Crystal record: Sc2YInO6 (Cm)

Sc2YInO6 was modelled from ScAlO3 (C2/m; itself made from Al2O3 by substitution) by replacing 50% of the Al by Ga in an ordered pattern, then replacing Al by In, then replacing Ga by Y.

How was it computed?
VASP relaxed the cell in PBEsol, with PBE PAW potentials (O, Sc_sv, Y_sv, In_d), a 520 eV cutoff, Gaussian smearing of 0.02 eV. A copy was also relaxed with the machine-learned potential SevenNet-0.

Computing times, on virtual CPUs of a shared server
Method | k-points | One run
PBEsol (VASP) | 7×4×7 | 4.7 min on 1 CPU
SevenNet-0 | n/a | under 1 s on 1 CPU
One run is the wall time to compute the 10-atom cell from scratch, at fixed geometry with those k-points, plus any analysis of its bands, orbitals and charges, which differs between methods.

The cell's proportions changed by 23% as it relaxed.

Where are the atoms?
The crystal is monoclinic (Cm). Its primitive cell in fractional coordinates:
a, b, c = 3.248, 6.908, 6.241 Å; α, β, γ = 105.58°, 105.08°, 90°
O 0.7895 0.8446 0.579
O 0.2099 0.1504 0.4198
O 0.5207 0.7857 0.0414
O 0.4834 0.2056 0.9669
O 0.1585 0.5246 0.3171
O 0.838 0.4799 0.6761
Y 0.8675 0.177 0.7349
In 0.1336 0.8252 0.2672
Sc 0.6511 0.3378 0.3022
Sc 0.3477 0.6691 0.6954

Y has 6 O at 2.12 to 2.47 Å; Sc has 6 O at 1.97 to 2.31 Å; In has 6 O at 2.09 to 2.46 Å.

What does the calculation predict?
Band gap (eV): PBEsol gives 3.22
Formation energy (eV/atom): PBEsol gives −3.065, SevenNet-0 gives −3.005
Volume per atom (Å³): PBEsol gives 12.99, SevenNet-0 gives 13.48
Bulk modulus (GPa): SevenNet-0 gives 128
Harmonic-mean electron mass (m_e): PBEsol gives 0.527

In PBEsol the gap is indirect; the valence edge is mainly O p.

What is known of its stability?
At 0 K, SevenNet-0 finds no imaginary vibration in a supercell of 20 atoms.